Crystal record: TiWRu6Al4 (Pmma)

This crystal was modelled from TiRu3Al2 (Cmmm; itself made from RuAl by substitution) by making a 2 + 2 superlattice of Ti and W (010) planes ({110} on the underlying cubic axes).

Method
We optimised the atoms and lattice with plane-wave r2SCAN in VASP, keeping the symmetry. For comparison we relaxed it with PBEsol (GPAW) and the machine-learned potential PET-MAD-S 1.6.

Computing times, on virtual CPUs of a shared Intel Xeon server
Method | k-points | One run
r2SCAN (VASP) | 11×8×1 | not given
r2SCAN (GPAW) | 11×8×1 | 15 min on 8 CPUs
PBEsol (GPAW) | 11×8×1 | 7.1 min on 8 CPUs
PET-MAD-S 1.6 | n/a | under 1 s on 1 CPU
One run is the wall time to compute the 24-atom cell from scratch, at fixed geometry with those k-points, plus any analysis of its bands, orbitals and charges, which differs between methods.

The density of states is a broadened average over interpolated bands, and can be 20% or more from the value at the Fermi level itself.

Structure
data_TiWRu6Al4
_symmetry_space_group_name_H-M 'Pmma'
_symmetry_Int_Tables_number 51
_cell_length_a 4.279
_cell_length_b 3.042
_cell_length_c 25.43
_cell_angle_alpha 90
_cell_angle_beta 90
_cell_angle_gamma 90
loop_
_atom_site_label
_atom_site_fract_x
_atom_site_fract_y
_atom_site_fract_z
Al1 0.25 0 0.4587
Al2 0.75 0 0.0423
Al3 0.25 0 0.2899
Al4 0.75 0 0.2062
W1 0.25 0 0.6263
Ti1 0.25 0 0.1244
Ru1 0.25 0.5 0.5424
Ru2 0.25 0.5 0.0402
Ru3 0.25 0.5 0.2096
Ru4 0.25 0.5 0.7077
Ru5 0.25 0.5 0.3752
Ru6 0.75 0.5 0.1246

Stability
At 0 K, PET-MAD-S 1.6 finds no imaginary vibration at the zone centre.

Properties
Property | Method and value
Formation energy (eV/atom) | r2SCAN gives −0.693, PBEsol gives −0.586, PET-MAD-S 1.6 gives −0.664
Volume per atom (Å³) | r2SCAN gives 13.79, PBEsol gives 13.66, PET-MAD-S 1.6 gives 13.78
Bulk modulus (GPa) | PET-MAD-S 1.6 gives 204
Density of states within 0.4 eV of E_F (states/eV per atom) | r2SCAN gives 0.44, PBEsol gives 0.50

It has no band gap in r2SCAN, and the states at the Fermi level are mainly Ru d.